Crystal record: Sn2PbSiO8 (Cmmm)

This crystal was derived from Sn2GeSiO8 (Cmmm; itself made from SiO2 by substitution) by replacing Ge by Pb.

Our DFT code relaxed the cell in r2SCAN, with our DFT code's soft PAW datasets, plane waves to 500 eV, Gaussian smearing of 0.02 eV. That geometry also served for the hybrid HSE06 (our DFT code).

Computing times, on virtual CPUs of a shared AMD EPYC server
Method | k-points | One run
r2SCAN (our DFT code) | 6×6×4 | 52 s on 1 CPU
rMS-RPBEl (VASP) | 6×6×4 | not given
r2SCAN+rVV10 (our DFT code) | 6×6×4 | 33 s on 1 CPU
HSE06 (our DFT code) | 3×3×2 | 37 s on 1 CPU
DD-RSH-CAM+SOC (our DFT code) | 3×3×2 | 2.8 min on 2 CPUs
One run is the wall time to compute the 12-atom cell from scratch, at fixed geometry with those k-points, plus any analysis of its bands, orbitals and charges, which differs between methods. One run of DD-RSH-CAM+SOC (our DFT code) leaves out the run for its permittivity.

Spin-orbit coupling is left out of the properties listed below, though the crystal holds Pb. For the thermal conductivity, force constants were fitted to randomly displaced supercells, with k-meshes of their own, for the phonons' Boltzmann equation with three-phonon, four-phonon and isotope scattering. The crystal is perfect, ordered and at its 0 K volume, and conduction and scattering by electrons are left out. With r2SCAN or PBEsol, half of about 90 measured crystals came within a fifth and nine in ten within a factor of 2, not counting the softest and most anharmonic, for which no value is given. A random alloy can conduct several times less than an ordered one, and tens of times less if its masses differ widely. A learned potential lacks long-range dipole forces, and is typically 10 to 25% from DFT.

Band gap (eV): r2SCAN gives 0.88, HSE06 gives 1.96
Formation energy (eV/atom): r2SCAN gives −1.806
Volume per atom (Å³): r2SCAN gives 11.31
Mean lattice thermal conductivity at 300 K (W/(m K)): r2SCAN gives 15.3

In r2SCAN the gap is direct; the valence edge is mainly O p; the conduction edge is mainly Pb s, O s and Sn s. The hybrid DD-RSH-CAM+SOC in our DFT code disagrees on the band gap, giving 3.18 eV. Local-orbital WC in the program SIESTA disagrees on the band gap, giving 0.05 eV.

At 0 K, r2SCAN finds no imaginary vibration at the zone centre.

Orthorhombic, Cmmm (No. 65), with a = 6.551 Å, b = 6.602 Å, c = 6.278 Å
O 8o (0.314, 0, 0.288), 4i (0, 0.183, 0), 4j (0, 0.218, 1/2)
Si 2c (0, 1/2, 1/2)
Pb 2b (0, 1/2, 0)
Sn 4k (0, 0, 0.265)